Relaxed structures: Sb2Se3

Shear strain was applied to Sb2Se3 between [001] and [010]. The strain is the decrease of the right angle between them, in hundredths of a radian. Only the atoms relaxed in the strained cells.

Sb2Se3 (Pnma), relaxed in HSE06+D3 (VASP):
{"group": "Pnma", "cell": {"a": 12.086, "b": 3.96, "c": 11.6}, "sites": [["Sb", "4c", 0.0347, 0.25, 0.1722], ["Sb", "4c", 0.1433, 0.75, 0.4636], ["Se", "4c", 0.0511, 0.25, 0.6281], ["Se", "4c", 0.1285, 0.75, 0.0539], ["Se", "4c", 0.2092, 0.25, 0.3092]]}

Sb2Se3 (Pnma), +1.5% shear strain between [001] and [010], relaxed in HSE06+D3 (VASP):
{"group": "P2_1/c", "cell": {"a": 3.96, "b": 12.083, "c": 12.195, "beta": 108.09}, "sites": [["Sb", "4e", 0.2131, 0.6434, 0.9637], ["Sb", "4e", 0.4266, 0.5346, 0.6722], ["Se", "4e", 0.1266, 0.0511, 0.3718], ["Se", "4e", 0.186, 0.1286, 0.9462], ["Se", "4e", 0.4352, 0.2092, 0.6908]]}

Sb2Se3 (Pnma), +1.5% shear strain between [001] and [010], relaxed in rev-vdW-DF2 (VASP):
{"group": "P2_1/c", "cell": {"a": 4.021, "b": 11.898, "c": 12.066, "beta": 108.61}, "sites": [["Sb", "4e", 0.2098, 0.649, 0.9596], ["Sb", "4e", 0.4233, 0.522, 0.6699], ["Se", "4e", 0.121, 0.055, 0.3667], ["Se", "4e", 0.1877, 0.1291, 0.9474], ["Se", "4e", 0.4423, 0.2146, 0.698]]}

Sb2Se3 (Pnma), +1.5% shear strain between [001] and [010], relaxed in r2SCAN+D3(BJ) (VASP):
{"group": "P2_1/c", "cell": {"a": 3.986, "b": 12.005, "c": 12.145, "beta": 108.3}, "sites": [["Sb", "4e", 0.2114, 0.6451, 0.9615], ["Sb", "4e", 0.4246, 0.5291, 0.6708], ["Se", "4e", 0.1251, 0.053, 0.3703], ["Se", "4e", 0.1864, 0.1278, 0.9462], ["Se", "4e", 0.4388, 0.2106, 0.6943]]}

Sb2Se3 (Pnma), +3% shear strain between [001] and [010], relaxed in HSE06+D3 (VASP):
{"group": "P2_1/c", "cell": {"a": 3.961, "b": 12.083, "c": 12.139, "beta": 107.32}, "sites": [["Sb", "4e", 0.2126, 0.6433, 0.9637], ["Sb", "4e", 0.4313, 0.5349, 0.6721], ["Se", "4e", 0.1314, 0.0511, 0.3717], ["Se", "4e", 0.1756, 0.129, 0.9463], ["Se", "4e", 0.4295, 0.2092, 0.6908]]}

Sb2Se3 (Pnma), +3% shear strain between [001] and [010], relaxed in rev-vdW-DF2 (VASP):
{"group": "P2_1/c", "cell": {"a": 4.021, "b": 11.898, "c": 12.009, "beta": 107.84}, "sites": [["Sb", "4e", 0.21, 0.6489, 0.9596], ["Sb", "4e", 0.4267, 0.5221, 0.6698], ["Se", "4e", 0.1252, 0.0551, 0.3665], ["Se", "4e", 0.1782, 0.1294, 0.9476], ["Se", "4e", 0.4365, 0.2146, 0.6981]]}

Sb2Se3 (Pnma), +3% shear strain between [001] and [010], relaxed in r2SCAN+D3(BJ) (VASP):
{"group": "P2_1/c", "cell": {"a": 3.986, "b": 12.005, "c": 12.089, "beta": 107.53}, "sites": [["Sb", "4e", 0.2115, 0.645, 0.9616], ["Sb", "4e", 0.4282, 0.5294, 0.6706], ["Se", "4e", 0.1296, 0.053, 0.3702], ["Se", "4e", 0.1771, 0.1282, 0.9463], ["Se", "4e", 0.4332, 0.2106, 0.6943]]}

Sb2Se3 (Pnma), +4.5% shear strain between [001] and [010], relaxed in HSE06+D3 (VASP):
{"group": "P2_1/c", "cell": {"a": 3.961, "b": 12.083, "c": 12.084, "beta": 106.54}, "sites": [["Sb", "4e", 0.2118, 0.6432, 0.9639], ["Sb", "4e", 0.4362, 0.5354, 0.672], ["Se", "4e", 0.136, 0.0512, 0.3715], ["Se", "4e", 0.165, 0.1296, 0.9464], ["Se", "4e", 0.4237, 0.2093, 0.6907]]}

Sb2Se3 (Pnma), +4.5% shear strain between [001] and [010], relaxed in rev-vdW-DF2 (VASP):
{"group": "P2_1/c", "cell": {"a": 4.022, "b": 11.898, "c": 11.953, "beta": 107.06}, "sites": [["Sb", "4e", 0.2101, 0.6488, 0.9596], ["Sb", "4e", 0.43, 0.5223, 0.6696], ["Se", "4e", 0.1292, 0.0552, 0.3663], ["Se", "4e", 0.1685, 0.1298, 0.9478], ["Se", "4e", 0.4308, 0.2145, 0.6981]]}

Sb2Se3 (Pnma), +4.5% shear strain between [001] and [010], relaxed in r2SCAN+D3(BJ) (VASP):
{"group": "P2_1/c", "cell": {"a": 3.987, "b": 12.005, "c": 12.034, "beta": 106.75}, "sites": [["Sb", "4e", 0.2111, 0.6449, 0.9616], ["Sb", "4e", 0.4319, 0.5298, 0.6705], ["Se", "4e", 0.1341, 0.0531, 0.37], ["Se", "4e", 0.1673, 0.1287, 0.9465], ["Se", "4e", 0.4275, 0.2106, 0.6943]]}
